Relaxed structures: Cs2AgInF6

The amount of O in Cs2AgInF6 was varied, by putting it in place of one F atom in cells of 20 and 10 atoms. In each cell the atoms and the lattice relaxed.

O substituting for F in Cs2AgInF6 (Fm-3m), 8.33% O, spin-polarized, relaxed in r2SCAN (VASP):
20
Lattice="-4.3455 0 4.5724 -4.3455 0 -4.5724 0 -9.0649 0" pbc="T T T"
F -4.346 0 -2.491
Cs -2.171 -6.779 -2.284
Cs -2.171 -2.285 -2.284
F -4.364 -4.532 -2.123
F -8.67 -6.953 0
F -4.39 -6.623 0
F -6.444 -4.532 0
In -4.242 -4.532 0
O -2.167 -4.532 0
Ag -0.12 -4.532 0
F -4.39 -2.442 0
F -8.67 -2.112 0
In -8.685 0 0
F -6.618 0 0
Ag -4.345 0 0
F -2.064 0 0
F -4.364 -4.532 2.123
Cs -2.171 -6.779 2.284
Cs -2.171 -2.285 2.284
F -4.346 0 2.491

O substituting for F in Cs2AgInF6 (Fm-3m), 8.33% O, spin-polarized, relaxed in PBEsol (Quantum ESPRESSO):
20
Lattice="-4.3075 0 4.5163 -4.3075 0 -4.5163 0 -9.1315 0" pbc="T T T"
F -4.302 0 -2.439
Cs -2.151 -6.818 -2.243
Cs -2.151 -2.313 -2.243
F -4.318 -4.566 -2.118
F -8.58 -7.047 0
F -4.378 -6.66 0
F -6.402 -4.566 0
In -4.223 -4.566 0
O -2.166 -4.566 0
Ag -0.109 -4.566 0
F -4.378 -2.472 0
F -8.58 -2.084 0
In -8.598 0 0
F -6.531 0 0
Ag -4.301 0 0
F -2.059 0 0
F -4.318 -4.566 2.118
Cs -2.151 -6.818 2.243
Cs -2.151 -2.313 2.243
F -4.302 0 2.439

O substituting for F in Cs2AgInF6 (Fm-3m), 16.7% O, spin-polarized, relaxed in r2SCAN (VASP):
10
Lattice="0 4.5636 4.5636 4.2329 0 4.5636 4.2329 4.5636 0" pbc="T T T"
F 4.209 4.564 2.113
Cs 2.116 2.282 2.282
F 4.209 2.113 4.564
In 0.094 4.564 4.564
O 2.144 4.564 4.564
Ag 4.157 4.564 4.564
F 6.399 4.564 4.564
F 4.209 7.014 4.564
Cs 6.349 6.845 6.845
F 4.209 4.564 7.014

O substituting for F in Cs2AgInF6 (Fm-3m), 16.7% O, spin-polarized, relaxed in PBEsol (Quantum ESPRESSO):
10
Lattice="0 4.5483 4.5483 4.2172 0 4.5483 4.2172 4.5483 0" pbc="T T T"
F 4.195 4.548 2.101
Cs 2.112 2.274 2.274
F 4.195 2.101 4.548
In 0.084 4.548 4.548
O 2.133 4.548 4.548
Ag 4.149 4.548 4.548
F 6.366 4.548 4.548
F 4.195 6.995 4.548
Cs 6.329 6.822 6.822
F 4.195 4.548 6.995
